Crystal record: Na2MnSnSTe3 (Cm)

This crystal was built from Ag2ZnSnSTe3 (Cm) by replacing Ag by Na, then replacing Zn by Mn.

Method
PBEsol: plane-wave DFT (our DFT code), gave the structure
HSE06: hybrid DFT (VASP), at the PBEsol geometry
PET-OMat-S: machine-learned potential, relaxed for itself

Computing times, on virtual CPUs of a shared AMD EPYC server
Method | k-points | One run
PBEsol (our DFT code) | 7×7×5 | 3.1 min on 1 CPU
r2SCAN (our DFT code) | 7×7×5 | 96 s on 2 CPUs
HSE06 (VASP) | 6×6×6 | not given
PET-OMat-S | n/a | under 1 s on 1 CPU
One run is the wall time to compute the 8-atom cell from scratch, at fixed geometry with those k-points, plus any analysis of its bands, orbitals and charges, which differs between methods. HSE06 (VASP) takes its exact exchange from every second k-point along each axis.

The cell's proportions changed by 28% as it relaxed. The formation energy's elemental references include antiferromagnetic fcc Mn and the S8 molecule. HSE06 tends to make a metal's bands too wide and its moments too large, so a GGA is often nearer to measurement. Bulk Na2MnSnSTe3 was computed with parallel spins. At its relaxed geometry under PBEsol, the lower of two antiparallel starts ends within 15 meV per magnetic atom, so the true order is left open.

Structure
The crystal is monoclinic (Cm). Its primitive cell in POSCAR format:
Na2MnSnSTe3
1.0
3.8749 -4.3672 0.4994
3.8749 4.3672 0.4994
-3.0046 0 6.6526
S Mn Na Sn Te
1 1 2 1 3
Direct
0.1929 0.1929 0.2391
0.4819 0.4819 0.4353
0.6993 0.1589 0.0496
0.1589 0.6993 0.0496
0.033 0.033 0.4894
0.6944 0.6944 0.2106
0.7948 0.3595 0.6888
0.3595 0.7948 0.6888

Properties
Property | PBEsol | HSE06 | PET-OMat-S
Formation energy (eV/atom) | −0.435 | n/a | −0.513
Spin moment per atom (μB) | 0.52 | 0.59 | n/a
Volume per atom (Å³) | 29.78 | n/a | 31.99
Bulk modulus (GPa) | 23 | n/a | 20

It has no band gap in PBEsol, and the states at the Fermi level are mainly Te p and Mn d. It has none in HSE06 either. r2SCAN in our DFT code disagrees on the formation energy, giving −0.712 eV/atom. The hybrid HSE06 in our DFT code has no result, as it relaxes the crystal to another structure.

Stability
At 0 K, PBEsol finds no imaginary vibration at the zone centre, though r2SCAN in our DFT code finds almost no stiffness against one strain.